Relaxed structures: InAuAs2

Films of InAuAs2 with (010) faces were cut to different thicknesses. Each has the bulk's composition, and bare surfaces. Indices refer to the conventional cell of the ordered crystal (C2/m). The in-plane lattice was held at the bulk's, and all atoms relaxed.

The (010) surface of InAuAs2 (C2/m), 3.7 Å film, relaxed in r2SCAN:
8
Lattice="11.1088 -0.0652 0 -0.3565 4.37 0 0 0 14.8382" pbc="T T F"
In -0.178 2.185 6.046
As 7.862 2.116 6.693
As 2.891 2.189 6.693
Au 5.376 2.152 6.955
Au 0 0 7.884
As 8.623 -0.028 8.145
As 2.129 4.333 8.145
In 5.554 -0.033 8.792

The (010) surface of InAuAs2 (C2/m), 3.7 Å film, relaxed in PBEsol:
8
Lattice="11.0575 0.0023 0 -0.329 4.2459 0 0 0 14.8382" pbc="T T F"
In -0.164 2.123 6.083
As 2.876 2.144 6.679
As 7.852 2.104 6.679
Au 5.364 2.124 6.91
Au 0 0 7.928
As 8.57 0.022 8.159
As 2.159 4.226 8.159
In 5.529 0.001 8.755

The (010) surface of InAuAs2 (C2/m), 5.5 Å film, relaxed in r2SCAN:
12
Lattice="11.1088 -0.0652 0 -0.3565 4.37 0 0 0 16.6764" pbc="T T F"
In -0.178 2.185 6.349
Au 5.376 2.152 6.707
As 2.901 2.034 7.058
As 7.851 2.271 7.058
Au 0 0 8.338
In 5.554 -0.033 8.338
As 8.656 0.105 8.338
As 2.096 4.2 8.338
As 2.901 2.034 9.618
As 7.851 2.271 9.618
Au 5.376 2.152 9.97
In -0.178 2.185 10.327

The (010) surface of InAuAs2 (C2/m), 5.5 Å film, relaxed in PBEsol:
12
Lattice="11.0575 0.0023 0 -0.329 4.2459 0 0 0 16.6764" pbc="T T F"
In -0.164 2.123 6.371
Au 5.364 2.124 6.669
As 2.904 1.991 7.044
As 7.824 2.257 7.044
Au 0 0 8.338
In 5.529 0.001 8.338
As 8.612 0.167 8.338
As 2.116 4.081 8.338
As 2.904 1.991 9.633
As 7.824 2.257 9.633
Au 5.364 2.124 10.007
In -0.164 2.123 10.306

The (010) surface of InAuAs2 (C2/m), 7.4 Å film, relaxed in r2SCAN:
16
Lattice="11.1088 -0.0652 0 -0.3565 4.37 0 0 0 18.5146" pbc="T T F"
In -0.178 2.185 6.287
As 7.865 1.989 6.552
As 2.888 2.316 6.552
Au 5.376 2.152 6.68
Au 0 0 8.067
As 2.524 0.408 8.055
As 8.228 3.897 8.055
In 5.554 -0.033 8.472
In -0.178 2.185 10.042
Au 5.376 2.152 10.448
As 2.852 1.745 10.459
As 7.9 2.56 10.459
Au 0 0 11.835
As 8.62 0.099 11.962
As 2.132 4.206 11.962
In 5.554 -0.033 12.227

The (010) surface of InAuAs2 (C2/m), 7.4 Å film, relaxed in PBEsol:
16
Lattice="11.0575 0.0023 0 -0.329 4.2459 0 0 0 18.5146" pbc="T T F"
In -0.164 2.123 6.202
As 7.843 1.949 6.56
As 2.885 2.3 6.56
Au 5.364 2.124 6.736
Au 0 0 8.017
As 2.536 0.275 8.039
As 8.193 3.973 8.039
In 5.529 0.001 8.575
In -0.164 2.123 9.939
As 2.828 1.849 10.476
Au 5.364 2.124 10.498
As 7.9 2.399 10.476
Au 0 0 11.779
As 8.578 0.178 11.955
As 2.15 4.07 11.955
In 5.529 0.001 12.313
